Computed properties of In2GaP2Bi (Cm)

This crystal was modelled from In2GaP2Sb (Cm; itself made from InP by substitution) by replacing Sb by Bi.

How was it computed?
The geometry is from r2SCAN (our DFT code, 500 eV cutoff) under symmetry constraints. Values from PBEsol (our DFT code) follow a separate relaxation.

Computing times, on virtual CPUs of a shared AMD EPYC server
Method | k-points | One run
r2SCAN (our DFT code) | 9×9×7 | 2.6 min on 1 CPU
PBEsol (our DFT code) | 9×9×7 | 1.8 min on 1 CPU
r2SCAN+SOC (our DFT code) | 9×9×7 | 3.4 min on 2 CPUs
MS2 (VASP) | 9×9×7 | not given
TASK (VASP) | 9×9×7 | not given
HSE06 (our DFT code) | 9×9×7 | 76 s on 12 CPUs
One run is the wall time to compute the 6-atom cell from scratch, at fixed geometry with those k-points, plus any analysis of its bands, orbitals and charges, which differs between methods.

The formation energy's elemental references include orthorhombic P. For the thermal conductivity, force constants were fitted to randomly displaced supercells, with k-meshes of their own, for the phonons' Boltzmann equation with three-phonon, four-phonon and isotope scattering. The crystal is perfect, ordered and at its 0 K volume, and conduction and scattering by electrons are left out. With r2SCAN or PBEsol, half of about 90 measured crystals came within a fifth and nine in ten within a factor of 2, not counting the softest and most anharmonic, for which no value is given. Where a gap was too narrow for Born charges, long-range dipole forces are left out, which in tests changed a value by up to about 10%. A random alloy can conduct several times less than an ordered one, and tens of times less if its masses differ widely.

Where are the atoms?
The crystal is monoclinic (Cm). Its primitive cell in fractional coordinates:
a, b, c = 7.422, 7.422, 6.05 Å; α, β, γ = 114.53°, 114.53°, 33.07°
P 0.5101 0.5101 0.2731
P 0.1622 0.1622 0.8881
Ga 0.6507 0.6507 0.6686
In 0.0186 0.0186 0.0381
In 0.3319 0.3319 0.2877
Bi 0.8264 0.8264 0.5945

What does the calculation predict?
Method | Formation energy (eV/atom) | Volume per atom (Å³) | Mean lattice thermal conductivity at 300 K (W/(m K))
r2SCAN | −0.224 | 27.32 | 7.2
PBEsol | −0.098 | 26.95 | 4.1

It has no band gap in r2SCAN. It has none in HSE06 either. In VASP, PBEsol gives a mean lattice thermal conductivity at 300 K of 4.6 W/(m K) (while in our DFT code it gives 4.1 W/(m K)).

What is known of its stability?
At 0 K, r2SCAN finds no imaginary vibration at the zone centre.